Relaxed structures: TaMn4Al3

Films of TaMn4Al3 with (110) faces were cut to different thicknesses. Each has the bulk's composition, and bare surfaces. The in-plane lattice was held at the bulk's, and all atoms relaxed.

TaMn4Al3 (P4/mmm), spin-polarized, relaxed in r2SCAN:
{"group": "P4/mmm", "cell": {"a": 3.14, "c": 11.714}, "sites": [["Al", "1b", 0, 0, 0.5], ["Al", "2g", 0, 0, 0.2497], ["Mn", "2h", 0.5, 0.5, 0.1259], ["Mn", "2h", 0.5, 0.5, 0.3763], ["Ta", "1a", 0, 0, 0]]}

TaMn4Al3 (P4/mmm), spin-polarized, relaxed in r2SCAN+rVV10:
{"group": "P4/mmm", "cell": {"a": 3.127, "c": 11.688}, "sites": [["Al", "1b", 0, 0, 0.5], ["Al", "2g", 0, 0, 0.2496], ["Mn", "2h", 0.5, 0.5, 0.1259], ["Mn", "2h", 0.5, 0.5, 0.3761], ["Ta", "1a", 0, 0, 0]]}

The (110) surface of TaMn4Al3 (P4/mmm), 4.2 Å film, spin-polarized, relaxed in r2SCAN:
16
Lattice="11.5861 0 0 0 4.3169 0 0 0 15.1162" pbc="T T F"
Al 2.875 2.158 6.123
Al 8.711 2.158 6.123
Al 5.793 2.158 6.174
Ta 0 2.158 6.356
Mn 4.333 0 6.569
Mn 7.253 0 6.569
Mn 1.498 0 6.671
Mn 10.089 0 6.671
Mn 1.498 2.158 8.445
Mn 10.089 2.158 8.445
Mn 4.333 2.158 8.547
Mn 7.253 2.158 8.547
Ta 0 0 8.76
Al 5.793 0 8.943
Al 2.875 0 8.993
Al 8.711 0 8.993

The (110) surface of TaMn4Al3 (P4/mmm), 4.2 Å film, spin-polarized, relaxed in PBEsol:
16
Lattice="11.4484 0 0 0 4.234 0 0 0 15.1162" pbc="T T F"
Al 2.849 2.117 6.123
Al 8.599 2.117 6.123
Al 5.724 2.117 6.317
Ta 0 2.117 6.382
Mn 4.208 0 6.708
Mn 7.24 0 6.708
Mn 1.5 0 6.759
Mn 9.948 0 6.759
Mn 1.5 2.117 8.357
Mn 4.208 2.117 8.408
Mn 7.24 2.117 8.408
Mn 9.948 2.117 8.357
Ta 0 0 8.734
Al 5.724 0 8.799
Al 2.849 0 8.993
Al 8.599 0 8.993

The (110) surface of TaMn4Al3 (P4/mmm), 4.2 Å film, spin-polarized, relaxed in r2SCAN+rVV10:
16
Lattice="11.6877 0 0 0 4.423 0 0 0 15.1162" pbc="T T F"
Mn 4.375 0 6.332
Mn 7.313 0 6.332
Al 2.917 2.212 6.324
Al 8.771 2.212 6.324
Ta 0 2.212 6.381
Al 5.844 2.212 6.444
Mn 1.444 0 6.609
Mn 10.244 0 6.609
Mn 1.444 2.212 8.507
Mn 10.244 2.212 8.507
Ta 0 0 8.735
Al 5.844 0 8.672
Al 2.917 0 8.792
Al 8.771 0 8.792
Mn 4.375 2.212 8.784
Mn 7.313 2.212 8.784

The (110) surface of TaMn4Al3 (P4/mmm), 6.3 Å film, spin-polarized, relaxed in r2SCAN:
24
Lattice="11.5861 0 0 0 4.3169 0 0 0 17.2324" pbc="T T F"
Mn 4.375 0 6.329
Mn 7.211 0 6.329
Ta 0 2.158 6.31
Al 5.793 2.158 6.261
Al 2.882 2.158 6.353
Al 8.704 2.158 6.353
Mn 1.459 0 6.463
Mn 10.127 0 6.463
Ta 0 0 8.616
Al 2.903 0 8.616
Al 5.793 0 8.616
Al 8.683 0 8.616
Mn 1.404 2.158 8.616
Mn 4.35 2.158 8.616
Mn 7.236 2.158 8.616
Mn 10.183 2.158 8.616
Mn 1.459 0 10.77
Mn 10.127 0 10.77
Mn 4.375 0 10.903
Mn 7.211 0 10.903
Ta 0 2.158 10.923
Al 2.882 2.158 10.879
Al 8.704 2.158 10.879
Al 5.793 2.158 10.971

The (110) surface of TaMn4Al3 (P4/mmm), 6.3 Å film, spin-polarized, relaxed in PBEsol:
24
Lattice="11.4484 0 0 0 4.234 0 0 0 17.2324" pbc="T T F"
Al 2.842 2.117 6.324
Al 8.606 2.117 6.324
Ta 0 2.117 6.371
Al 5.724 2.117 6.353
Mn 1.447 0 6.575
Mn 4.293 0 6.581
Mn 7.155 0 6.581
Mn 10.001 0 6.575
Ta 0 0 8.616
Al 2.851 0 8.616
Al 5.724 0 8.616
Al 8.598 0 8.616
Mn 1.426 2.117 8.616
Mn 4.282 2.117 8.616
Mn 7.166 2.117 8.616
Mn 10.022 2.117 8.616
Mn 1.447 0 10.658
Mn 4.293 0 10.652
Mn 7.155 0 10.652
Mn 10.001 0 10.658
Ta 0 2.117 10.862
Al 2.842 2.117 10.908
Al 5.724 2.117 10.879
Al 8.606 2.117 10.908

The (110) surface of TaMn4Al3 (P4/mmm), 6.3 Å film, spin-polarized, relaxed in r2SCAN+rVV10:
24
Lattice="11.6877 0 0 0 4.423 0 0 0 17.2324" pbc="T T F"
Mn 4.409 0 6.348
Mn 7.279 0 6.348
Ta 0 2.212 6.35
Al 5.844 2.212 6.302
Al 2.894 2.212 6.374
Al 8.793 2.212 6.374
Mn 1.458 0 6.451
Mn 10.23 0 6.451
Ta 0 0 8.616
Al 2.911 0 8.616
Al 5.844 0 8.616
Al 8.777 0 8.616
Mn 1.395 2.212 8.616
Mn 4.379 2.212 8.616
Mn 7.309 2.212 8.616
Mn 10.293 2.212 8.616
Mn 1.458 0 10.781
Mn 10.23 0 10.781
Mn 4.409 0 10.884
Mn 7.279 0 10.884
Ta 0 2.212 10.883
Al 2.894 2.212 10.858
Al 5.844 2.212 10.93
Al 8.793 2.212 10.858

The (110) surface of TaMn4Al3 (P4/mmm), 8.5 Å film, spin-polarized, relaxed in r2SCAN:
32
Lattice="11.5861 0 0 0 4.3169 0 0 0 19.3485" pbc="T T F"
Al 5.793 2.158 5.927
Al 2.891 2.158 5.998
Al 8.695 2.158 5.998
Ta 0 2.158 6.204
Mn 4.398 0 6.437
Mn 7.188 0 6.437
Mn 1.563 0 6.519
Mn 10.023 0 6.519
Mn 4.359 2.158 8.292
Mn 7.227 2.158 8.292
Mn 1.446 2.158 8.37
Mn 10.14 2.158 8.37
Ta 0 0 8.572
Al 2.914 0 8.757
Al 5.793 0 8.786
Al 8.672 0 8.757
Al 2.914 2.158 10.591
Al 5.793 2.158 10.563
Al 8.672 2.158 10.591
Ta 0 2.158 10.777
Mn 1.446 0 10.979
Mn 10.14 0 10.979
Mn 4.359 0 11.056
Mn 7.227 0 11.056
Mn 1.563 2.158 12.83
Mn 10.023 2.158 12.83
Mn 4.398 2.158 12.911
Mn 7.188 2.158 12.911
Ta 0 0 13.144
Al 2.891 0 13.35
Al 5.793 0 13.422
Al 8.695 0 13.35

The (110) surface of TaMn4Al3 (P4/mmm), 8.5 Å film, spin-polarized, relaxed in PBEsol:
32
Lattice="11.4484 0 0 0 4.234 0 0 0 19.3485" pbc="T T F"
Al 2.871 2.117 6.227
Al 5.724 2.117 6.23
Al 8.578 2.117 6.227
Ta 0 2.117 6.386
Mn 1.524 0 6.632
Mn 9.925 0 6.632
Mn 4.303 0 6.688
Mn 7.146 0 6.688
Mn 4.314 2.117 8.442
Mn 7.134 2.117 8.442
Mn 1.445 2.117 8.506
Mn 10.003 2.117 8.506
Ta 0 0 8.61
Al 2.885 0 8.756
Al 5.724 0 8.773
Al 8.564 0 8.756
Al 2.885 2.117 10.592
Al 5.724 2.117 10.575
Al 8.564 2.117 10.592
Ta 0 2.117 10.738
Mn 1.445 0 10.842
Mn 10.003 0 10.842
Mn 4.314 0 10.907
Mn 7.134 0 10.907
Mn 1.524 2.117 12.717
Mn 4.303 2.117 12.66
Mn 7.146 2.117 12.66
Mn 9.925 2.117 12.717
Ta 0 0 12.963
Al 2.871 0 13.122
Al 5.724 0 13.118
Al 8.578 0 13.122

The (110) surface of TaMn4Al3 (P4/mmm), 8.5 Å film, spin-polarized, relaxed in r2SCAN+rVV10:
32
Lattice="11.6877 0 0 0 4.423 0 0 0 19.3485" pbc="T T F"
Al 2.908 2.212 6.11
Al 5.844 2.212 6.055
Al 8.78 2.212 6.11
Ta 0 2.212 6.241
Mn 1.521 0 6.492
Mn 4.421 0 6.45
Mn 7.266 0 6.45
Mn 10.167 0 6.492
Mn 1.435 2.212 8.413
Mn 4.383 2.212 8.38
Mn 7.305 2.212 8.38
Mn 10.252 2.212 8.413
Ta 0 0 8.584
Al 2.911 0 8.721
Al 5.844 0 8.742
Al 8.777 0 8.721
Al 2.911 2.212 10.628
Al 5.844 2.212 10.606
Al 8.777 2.212 10.628
Ta 0 2.212 10.764
Mn 1.435 0 10.935
Mn 10.252 0 10.935
Mn 4.383 0 10.968
Mn 7.305 0 10.968
Mn 1.521 2.212 12.856
Mn 4.421 2.212 12.898
Mn 7.266 2.212 12.898
Mn 10.167 2.212 12.856
Ta 0 0 13.108
Al 2.908 0 13.238
Al 8.78 0 13.238
Al 5.844 0 13.294

The (110) surface of TaMn4Al3 (P4/mmm), 10.6 Å film, spin-polarized, relaxed in r2SCAN:
40
Lattice="11.5861 0 0 0 4.3169 0 0 0 21.4647" pbc="T T F"
Ta 0 2.158 6.149
Al 2.897 2.158 6.133
Al 5.793 2.158 6.126
Al 8.689 2.158 6.133
Mn 4.373 0 6.313
Mn 7.214 0 6.313
Mn 1.489 0 6.357
Mn 10.097 0 6.357
Mn 1.436 2.158 8.419
Mn 10.15 2.158 8.419
Ta 0 0 8.483
Mn 4.342 2.158 8.489
Mn 7.245 2.158 8.489
Al 2.884 0 8.551
Al 5.793 0 8.558
Al 8.702 0 8.551
Mn 1.442 0 10.732
Mn 4.341 0 10.732
Mn 7.245 0 10.732
Mn 10.144 0 10.732
Ta 0 2.158 10.732
Al 2.865 2.158 10.732
Al 5.793 2.158 10.732
Al 8.721 2.158 10.732
Al 2.884 0 12.914
Al 5.793 0 12.907
Al 8.702 0 12.914
Ta 0 0 12.981
Mn 1.436 2.158 13.045
Mn 4.342 2.158 12.975
Mn 7.245 2.158 12.975
Mn 10.15 2.158 13.045
Mn 1.489 0 15.108
Mn 10.097 0 15.108
Mn 4.373 0 15.152
Mn 7.214 0 15.152
Ta 0 2.158 15.316
Al 2.897 2.158 15.331
Al 5.793 2.158 15.338
Al 8.689 2.158 15.331

The (110) surface of TaMn4Al3 (P4/mmm), 10.6 Å film, spin-polarized, relaxed in PBEsol:
40
Lattice="11.4484 0 0 0 4.234 0 0 0 21.4647" pbc="T T F"
Al 2.865 2.117 6.266
Al 8.583 2.117 6.266
Ta 0 2.117 6.396
Al 5.724 2.117 6.364
Mn 1.504 0 6.6
Mn 4.27 0 6.634
Mn 7.178 0 6.634
Mn 9.944 0 6.6
Mn 1.459 2.117 8.527
Mn 9.989 2.117 8.527
Ta 0 0 8.612
Mn 4.281 2.117 8.578
Mn 7.167 2.117 8.578
Al 2.858 0 8.696
Al 5.724 0 8.667
Al 8.59 0 8.696
Mn 1.458 0 10.732
Mn 4.313 0 10.732
Mn 7.135 0 10.732
Mn 9.991 0 10.732
Ta 0 2.117 10.732
Al 2.848 2.117 10.732
Al 5.724 2.117 10.732
Al 8.601 2.117 10.732
Al 2.858 0 12.768
Al 5.724 0 12.797
Al 8.59 0 12.768
Ta 0 0 12.852
Mn 1.459 2.117 12.938
Mn 4.281 2.117 12.886
Mn 7.167 2.117 12.886
Mn 9.989 2.117 12.938
Mn 4.27 0 14.83
Mn 7.178 0 14.83
Mn 1.504 0 14.865
Mn 9.944 0 14.865
Ta 0 2.117 15.068
Al 5.724 2.117 15.101
Al 2.865 2.117 15.199
Al 8.583 2.117 15.199

The (110) surface of TaMn4Al3 (P4/mmm), 10.6 Å film, spin-polarized, relaxed in r2SCAN+rVV10:
40
Lattice="11.6877 0 0 0 4.423 0 0 0 21.4647" pbc="T T F"
Mn 4.411 0 6.23
Mn 7.277 0 6.23
Ta 0 2.212 6.213
Al 5.844 2.212 6.25
Mn 1.462 0 6.349
Mn 10.226 0 6.349
Al 2.912 2.212 6.264
Al 8.776 2.212 6.264
Ta 0 0 8.508
Al 2.911 0 8.528
Al 5.844 0 8.522
Al 8.777 0 8.528
Mn 1.427 2.212 8.471
Mn 10.261 2.212 8.471
Mn 4.377 2.212 8.55
Mn 7.31 2.212 8.55
Mn 1.459 0 10.732
Mn 4.38 0 10.732
Mn 7.308 0 10.732
Mn 10.229 0 10.732
Ta 0 2.212 10.732
Al 2.881 2.212 10.732
Al 5.844 2.212 10.732
Al 8.806 2.212 10.732
Al 2.911 0 12.937
Al 5.844 0 12.942
Al 8.777 0 12.937
Mn 4.377 2.212 12.914
Mn 7.31 2.212 12.914
Ta 0 0 12.956
Mn 1.427 2.212 12.994
Mn 10.261 2.212 12.994
Mn 1.462 0 15.116
Mn 10.226 0 15.116
Mn 4.411 0 15.235
Mn 7.277 0 15.235
Al 2.912 2.212 15.2
Al 5.844 2.212 15.215
Al 8.776 2.212 15.2
Ta 0 2.212 15.252
